Computed properties of RhPt4Ni3 (P2/m)

This crystal was built from RhCo4Ni3 (P2/m; itself made from Co by substitution) by replacing Co by Pt.

The geometry is from r2SCAN (our DFT code, 500 eV cutoff) under symmetry constraints. Single-point runs followed with PBEsol+SOC (VASP). Values from the hybrid HSE06 (our DFT code) and PBEsol (our DFT code) follow a separate relaxation.

Computing times, on virtual CPUs of a shared AMD EPYC server
Method | k-points | One run
r2SCAN (our DFT code) | 9×15×5 | 3.2 min on 2 CPUs
r2SCAN (VASP) | 9×15×5 | not given
PBEsol (our DFT code) | 9×15×5 | 84 s on 2 CPUs
PBEsol+SOC (VASP) | 9×15×5 | not given
r2SCAN+rVV10 (our DFT code) | 9×15×5 | 1.7 min on 2 CPUs
TASK (VASP) | 9×15×5 | not given
HSE06 (our DFT code) | 7×12×4 | 87 s on 12 CPUs
PBEsol+DMFT (w2dynamics) | 14×8×4 | not given
One run is the wall time to compute the 8-atom cell from scratch, at fixed geometry with those k-points, plus any analysis of its bands, orbitals and charges, which differs between methods. DMFT's k-points and times are for primitive cells, which can have fewer atoms, and one run covers its bands and all the iterations of its loop.

r2SCAN tends to overstate a metal's moments. HSE06 tends to make a metal's bands too wide and its moments too large, so a GGA is often nearer to measurement. The density of states is a broadened average over interpolated bands, and can be 20% or more from the value at the Fermi level itself. The spins were started parallel, and another order may lie lower.

data_RhPt4Ni3
_symmetry_space_group_name_H-M 'P2/m'
_symmetry_Int_Tables_number 10
_cell_length_a 4.615
_cell_length_b 2.704
_cell_length_c 8.931
_cell_angle_alpha 90
_cell_angle_beta 99.44
_cell_angle_gamma 90
loop_
_atom_site_label
_atom_site_fract_x
_atom_site_fract_y
_atom_site_fract_z
Pt1 0.2548 0 0.2401
Pt2 0.5 0.5 0.5
Pt3 0 0 0.5
Ni1 0.7488 0.5 0.2408
Ni2 0.5 0 0
Rh1 0 0.5 0

At 0 K, the machine-learned potential PET-OMat-S finds no imaginary vibration in a supercell of 64 atoms.

Method | Formation energy (eV/atom) | Spin moment per atom (μB) | Volume per atom (Å³) | Density of states at E_F (states/eV per atom)
r2SCAN | −0.068 | 0.55 | 13.74 | 0.77
HSE06 | −0.293 | 0.59 | 13.90 | 0.37
PBEsol | −0.012 | 0.46 | 13.39 | 1.46
PBEsol+SOC | n/a | 0.44 | n/a | 1.53

It has no band gap in r2SCAN, and the states at the Fermi level are mainly Pt d and Ni d. It has none in HSE06 either. The hybrid HISS in our DFT code has no result, as it relaxes the parent to another structure. Dynamical mean-field theory (PBEsol+DMFT in w2dynamics; U = 8.5 eV and J = 0.93 eV on Ni d; U = 4.5 eV and J = 0.67 eV on Rh d) describes the paramagnet at 600 K. Such results depend on U and J. The paramagnet is a Fermi liquid. It has a mass enhancement of 2.0 and no large unscreened d moment.